Relaxed structures: ScVO4

In ScVO4, every V atom was replaced by As, Nb or Ta. Each began in the structure of ScVO4, and the atoms and the lattice relaxed within its symmetry.

ScNbO4 (I41/amd), unstable to distortion according to a learned potential, relaxed in HSE06 (VASP):
{"group": "I4_1/amd", "origin": 2, "cell": {"a": 6.879, "c": 6.593}, "sites": [["Nb", "4a", 0, 0.25, 0.875], ["O", "16h", 0, 0.0464, 0.6965], ["Sc", "4b", 0, 0.25, 0.375]]}

ScTaO4 (I41/amd), unstable to distortion according to a learned potential, relaxed in PBEsol (Quantum ESPRESSO):
{"group": "I4_1/amd", "origin": 2, "cell": {"a": 6.875, "c": 6.577}, "sites": [["O", "16h", 0, 0.0437, 0.6952], ["Sc", "4b", 0, 0.25, 0.375], ["Ta", "4a", 0, 0.25, 0.875]]}

ScTaO4 (I41/amd), unstable to distortion according to a learned potential, relaxed in r2SCAN (VASP):
{"group": "I4_1/amd", "origin": 2, "cell": {"a": 6.904, "c": 6.619}, "sites": [["O", "16h", 0, 0.0449, 0.6958], ["Sc", "4b", 0, 0.25, 0.375], ["Ta", "4a", 0, 0.25, 0.875]]}

ScNbO4 (I41/amd), held on the lattice of ScVO4, relaxed in HSE06 (VASP):
{"group": "I4_1/amd", "origin": 2, "cell": {"a": 6.789, "c": 6.11}, "sites": [["Nb", "4a", 0, 0.25, 0.875], ["O", "16h", 0, 0.0456, 0.6886], ["Sc", "4b", 0, 0.25, 0.375]]}

ScNbO4 (I41/amd), held on the lattice of ScVO4, relaxed in PBEsol (Quantum ESPRESSO):
{"group": "I4_1/amd", "origin": 2, "cell": {"a": 6.77, "c": 6.075}, "sites": [["Nb", "4a", 0, 0.25, 0.875], ["O", "16h", 0, 0.0443, 0.6867], ["Sc", "4b", 0, 0.25, 0.375]]}

ScNbO4 (I41/amd), held on the lattice of ScVO4, relaxed in r2SCAN (VASP):
{"group": "I4_1/amd", "origin": 2, "cell": {"a": 6.798, "c": 6.132}, "sites": [["Nb", "4a", 0, 0.25, 0.875], ["O", "16h", 0, 0.0452, 0.6877], ["Sc", "4b", 0, 0.25, 0.375]]}
